Relaxed structures: ZrPt

The outermost plane of Pt on both faces of a (001) film of ZrPt was replaced by Al, Si or Ni. The film has 8 atoms in its cell. They relaxed, at the in-plane lattice that an earlier step gave it.

A (001) film of ZrPt, about 8 Å thick, relaxed in PBEsol (VASP):
8
Lattice="5.4252 -0.0003 0 -1.0609 3.223 0 0 0 19.4125" pbc="T T F"
Zr 1.274 0.419 6.605
Pt 3.932 1.294 6.579
Pt 0.364 1.906 8.648
Zr 2.952 2.758 8.594
Zr 1.413 0.465 10.818
Pt 4.001 1.317 10.764
Pt 0.432 1.928 12.833
Zr 3.09 2.803 12.808

A (001) film of ZrPt, about 8 Å thick, with Al for the outermost Pt, relaxed in PBEsol (VASP):
8
Lattice="5.4252 -0.0003 0 -1.0609 3.223 0 0 0 19.259" pbc="T T F"
Al 4.222 1.39 6.24
Zr 1.492 0.491 6.595
Pt 0.259 1.871 8.524
Zr 2.937 2.753 8.566
Zr 1.428 0.47 10.693
Pt 4.105 1.351 10.735
Zr 2.872 2.731 12.664
Al 0.142 1.833 13.019

A (001) film of ZrPt, about 8 Å thick, with Si for the outermost Pt, relaxed in PBEsol (VASP):
8
Lattice="5.4252 -0.0003 0 -1.0609 3.223 0 0 0 19.259" pbc="T T F"
Si 4.186 1.378 6.426
Zr 1.436 0.473 6.58
Pt 0.276 1.877 8.532
Zr 2.934 2.752 8.567
Zr 1.43 0.471 10.692
Pt 4.088 1.346 10.727
Zr 2.929 2.75 12.679
Si 0.179 1.845 12.833

A (001) film of ZrPt, about 8 Å thick, with Ni for the outermost Pt, relaxed in PBEsol (VASP):
8
Lattice="5.4252 -0.0003 0 -1.0609 3.223 0 0 0 19.259" pbc="T T F"
Zr 1.319 0.434 6.616
Ni 3.966 1.305 6.647
Pt 0.323 1.893 8.55
Zr 2.952 2.758 8.492
Pt 4.041 1.33 10.709
Zr 1.413 0.465 10.767
Ni 0.399 1.917 12.612
Zr 3.045 2.789 12.643
